Relaxed structures: TaSe2

The amount of Ga in TaSe2 was varied, by putting it in place of one Ta atom (site 1 of 3) in cells of 48 and 12 atoms. In each cell the atoms and the lattice relaxed.

TaSe2 (P-6m2), relaxed in r2SCAN+rVV10 (VASP):
{"group": "P-6m2", "cell": {"a": 3.458, "c": 25.863}, "sites": [["Se", "2g", 0, 0, 0.4357], ["Se", "2h", "1/3", "2/3", 0.1849], ["Se", "2h", "1/3", "2/3", 0.3134], ["Se", "2i", "2/3", "1/3", 0.0643], ["Ta", "1a", 0, 0, 0], ["Ta", "1f", "2/3", "1/3", 0.5], ["Ta", "2g", 0, 0, 0.249]]}

Ga substituting for Ta (site 1 of 3) in TaSe2 (P-6m2), 6.25% Ga, relaxed in r2SCAN+D3(BJ) (our DFT code) (doubtful):
{"group": "P-6m2", "cell": {"a": 6.915, "c": 25.715}, "sites": [["Ga", "1c", "1/3", "2/3", 0], ["Se", "2g", 0, 0, 0.1826], ["Se", "2g", 0, 0, 0.316], ["Se", "2h", "1/3", "2/3", 0.4356], ["Se", "2i", "2/3", "1/3", 0.0621], ["Se", "6n", 0.1657, 0.3314, 0.0658], ["Se", "6n", 0.3335, 0.1668, 0.4355], ["Se", "6n", 0.5011, 0.0022, 0.313], ["Se", "6n", 0.5011, 0.0022, 0.1858], ["Ta", "1f", "2/3", "1/3", 0.5], ["Ta", "2h", "1/3", "2/3", 0.2492], ["Ta", "3j", 0.3143, 0.1571, 0], ["Ta", "3k", 0.1665, 0.333, 0.5], ["Ta", "6n", 0.3205, 0.1603, 0.2492]]}

Ga substituting for Ta (site 1 of 3) in TaSe2 (P-6m2), 6.25% Ga, relaxed in rVV10 (our DFT code):
{"group": "P-6m2", "cell": {"a": 7.014, "c": 25.839}, "sites": [["Ga", "1c", "1/3", "2/3", 0], ["Se", "2g", 0, 0, 0.1833], ["Se", "2g", 0, 0, 0.3149], ["Se", "2h", "1/3", "2/3", 0.4346], ["Se", "2i", "2/3", "1/3", 0.0628], ["Se", "6n", 0.1639, 0.3279, 0.0671], ["Se", "6n", 0.3334, 0.1667, 0.4345], ["Se", "6n", 0.5002, 0.0004, 0.1839], ["Se", "6n", 0.5003, 0.0005, 0.3144], ["Ta", "1f", "2/3", "1/3", 0.5], ["Ta", "2h", "1/3", "2/3", 0.2489], ["Ta", "3j", 0.3147, 0.1573, 0], ["Ta", "3k", 0.1665, 0.333, 0.5], ["Ta", "6n", 0.3311, 0.1656, 0.249]]}

Ga substituting for Ta (site 1 of 3) in TaSe2 (P-6m2), 6.25% Ga, relaxed in BEEF-vdW (VASP):
{"group": "P-6m2", "cell": {"a": 6.977, "c": 27.511}, "sites": [["Ga", "1c", "1/3", "2/3", 0], ["Se", "2g", 0, 0, 0.1874], ["Se", "2g", 0, 0, 0.3114], ["Se", "2h", "1/3", "2/3", 0.4388], ["Se", "2i", "2/3", "1/3", 0.0588], ["Se", "6n", 0.1639, 0.3278, 0.0627], ["Se", "6n", 0.3333, 0.1666, 0.4389], ["Se", "6n", 0.5004, 0.0009, 0.1886], ["Se", "6n", 0.5005, 0.001, 0.3102], ["Ta", "1f", "2/3", "1/3", 0.5], ["Ta", "2h", "1/3", "2/3", 0.2494], ["Ta", "3j", 0.3153, 0.1576, 0], ["Ta", "3k", 0.167, 0.3339, 0.5], ["Ta", "6n", 0.3282, 0.1641, 0.2494]]}

Ga substituting for Ta (site 1 of 3) in TaSe2 (P-6m2), 6.25% Ga, relaxed in HSE06+D3(BJ) (our DFT code):
{"group": "P-6m2", "cell": {"a": 6.81, "c": 24.549}, "sites": [["Ga", "1c", "1/3", "2/3", 0], ["Se", "2g", 0, 0, 0.1786], ["Se", "2g", 0, 0, 0.3193], ["Se", "2h", "1/3", "2/3", 0.4318], ["Se", "2i", "2/3", "1/3", 0.065], ["Se", "6n", 0.1661, 0.3322, 0.069], ["Se", "6n", 0.3329, 0.1665, 0.4325], ["Se", "6n", 0.5013, 0.0027, 0.3156], ["Se", "6n", 0.5015, 0.003, 0.1828], ["Ta", "1f", "2/3", "1/3", 0.5], ["Ta", "2h", "1/3", "2/3", 0.2488], ["Ta", "3j", 0.3142, 0.1571, 0], ["Ta", "3k", 0.1681, 0.3362, 0.5], ["Ta", "6n", 0.3187, 0.1594, 0.2488]]}

Ga substituting for Ta (site 1 of 3) in TaSe2 (P-6m2), 25% Ga, relaxed in r2SCAN+D3(BJ) (our DFT code):
12
Lattice="1.7271 2.9914 0 -3.4542 0 0 0 0 25.7706" pbc="T T T"
Ga -1.742 1.335 0.005
Se -0.014 0.338 1.592
Se -1.742 1.335 4.802
Ta -0.014 0.338 6.456
Se -1.742 1.335 8.118
Se -0.014 0.338 11.242
Ta -0.014 2.332 12.9
Se -0.014 0.338 14.558
Se -1.742 1.335 17.685
Ta -0.014 0.338 19.349
Se -1.742 1.335 21.001
Se -0.014 2.332 24.186

Ga substituting for Ta (site 1 of 3) in TaSe2 (P-6m2), 25% Ga, relaxed in rVV10 (our DFT code):
12
Lattice="1.7547 3.0393 0 -3.5095 0 0 0 0 25.9113" pbc="T T T"
Ga -1.769 1.356 0.008
Se -0.015 0.343 1.645
Se -1.769 1.356 4.806
Ta -0.015 0.343 6.491
Se -1.769 1.356 8.184
Se -0.015 0.343 11.281
Ta -0.015 2.369 12.971
Se -0.015 0.343 14.66
Se -1.769 1.356 17.756
Ta -0.015 0.343 19.452
Se -1.769 1.356 21.135
Se -0.015 2.369 24.278

Ga substituting for Ta (site 1 of 3) in TaSe2 (P-6m2), 25% Ga, relaxed in BEEF-vdW (VASP):
12
Lattice="1.7453 3.0229 0 -3.4906 0 0 0 0 27.6906" pbc="T T T"
Ga -1.76 1.349 0.039
Se -0.015 0.341 1.669
Se -1.76 1.349 5.294
Ta -0.015 0.341 6.972
Se -1.76 1.349 8.654
Se -0.015 0.341 12.166
Ta -0.015 2.357 13.846
Se -0.015 0.341 15.526
Se -1.76 1.349 19.053
Ta -0.015 0.341 20.735
Se -1.76 1.349 22.414
Se -0.015 2.357 26.097

Ga substituting for Ta (site 1 of 3) in TaSe2 (P-6m2), 25% Ga, relaxed in r2SCAN+rVV10 (VASP):
12
Lattice="1.7312 2.9986 0 -3.4625 0 0 0 0 25.9253" pbc="T T T"
Ga -1.746 1.338 0.001
Se -0.015 0.339 1.593
Se -1.746 1.338 4.834
Ta -0.015 0.339 6.492
Se -1.746 1.338 8.157
Se -0.015 0.339 11.32
Ta -0.015 2.338 12.981
Se -0.015 0.339 14.643
Se -1.746 1.338 17.8
Ta -0.015 0.339 19.467
Se -1.746 1.338 21.123
Se -0.015 2.338 24.334

Ga substituting for Ta (site 1 of 3) in TaSe2 (P-6m2), 25% Ga, relaxed in HSE06+D3(BJ) (our DFT code):
12
Lattice="1.6999 2.9443 0 -3.3998 0 0 0 0 24.6759" pbc="T T T"
Ga -1.714 1.314 0.001
Se -0.014 0.332 1.596
Se -1.714 1.314 4.537
Ta -0.014 0.332 6.194
Se -1.714 1.314 7.857
Se -0.014 0.332 10.692
Ta -0.014 2.295 12.354
Se -0.014 0.332 14.015
Se -1.714 1.314 16.85
Ta -0.014 0.332 18.517
Se -1.714 1.314 20.17
Se -0.014 2.295 23.082
